Monoclinic Cr2In4SeS7 from first principles

Cr2In4SeS7 was derived from CrIn2Se4 (Imma) by replacing 87.5% of the Se by S in an ordered pattern.

How was it computed?
The DFT code relaxed the cell in PBEsol, with the DFT code's soft PAW datasets, plane waves to 420 eV, Gaussian smearing of 0.1 eV. That geometry also served for the hybrid HSE06.

Computing times, on virtual CPUs of a shared Intel Xeon server
Method | k-points | One run
PBEsol | 5×5×5 | 2.3 min on 6 CPUs
r2SCAN | 5×5×5 | 3.7 min on 4 CPUs
HSE06 | 5×5×5 | 6.4 min on 12 CPUs
PBEsol+DMFT (w2dynamics) | 6×6×6 | not given
One run is the wall time to compute the 14-atom cell from scratch, at fixed geometry with those k-points, plus any analysis of its bands, orbitals and charges, which differs between methods. DMFT's k-points and times are for primitive cells, which can have fewer atoms, and one run covers its bands and all the iterations of its loop.

The formation energy's elemental references include the S8 molecule. HSE06 tends to make a metal's bands too wide and its moments too large, so a GGA is often nearer to measurement. Bulk Cr2In4SeS7 was computed with parallel spins. At its relaxed geometry under PBEsol, the lower of two antiparallel starts ends within 15 meV per magnetic atom, so the true order is left open.

Where are the atoms?
The crystal is monoclinic (Cm). Its primitive cell in extended XYZ format, in Å:
14
Lattice="-3.6966 3.8785 5.2594 3.6966 -3.8796 5.2603 3.6966 3.8796 -5.2603" pbc="T T T"
Cr 1.886 -1.909 2.628
Cr 5.507 -1.909 2.628
Se 0 4.132 2.643
S 3.697 -0.318 2.64
S 3.697 3.509 -2.682
S 0 0.406 7.918
S 1.741 5.82 0.232
S 1.931 -1.925 5.012
S 1.956 1.94 5.492
S 1.766 1.955 -0.248
In 3.697 -0.012 5.223
In 3.697 -3.847 5.243
In 3.697 1.986 1.435
In 0 1.805 3.913

What does the calculation predict?
Formation energy (eV/atom): PBEsol gives −0.571
Spin moment per atom (μB): PBEsol gives 0.45, HSE06 gives 0.50
Volume per atom (Å³): PBEsol gives 21.55

It has no band gap in PBEsol, and the states at the Fermi level are mainly Cr d and In s. It has none in HSE06 either. r2SCAN in a DFT program disagrees on the formation energy, giving −0.806 eV/atom. Dynamical mean-field theory (PBEsol+DMFT in w2dynamics; U = 4.5 eV and J = 0.7 eV on Cr d; a static U of 3 eV on S p and 3 eV on Se p) describes the paramagnet at 600 K. Such results depend on U and J, and some true Mott insulators stay metals. The paramagnet is a bad metal, in which d electrons of Cr scatter too strongly to form quasiparticles, so it has no mass enhancement. It has unscreened d moments of up to 3.5 μB.

What is known of its stability?
At 0 K, the machine-learned potential PET-OMat-S finds no imaginary vibration at the zone centre.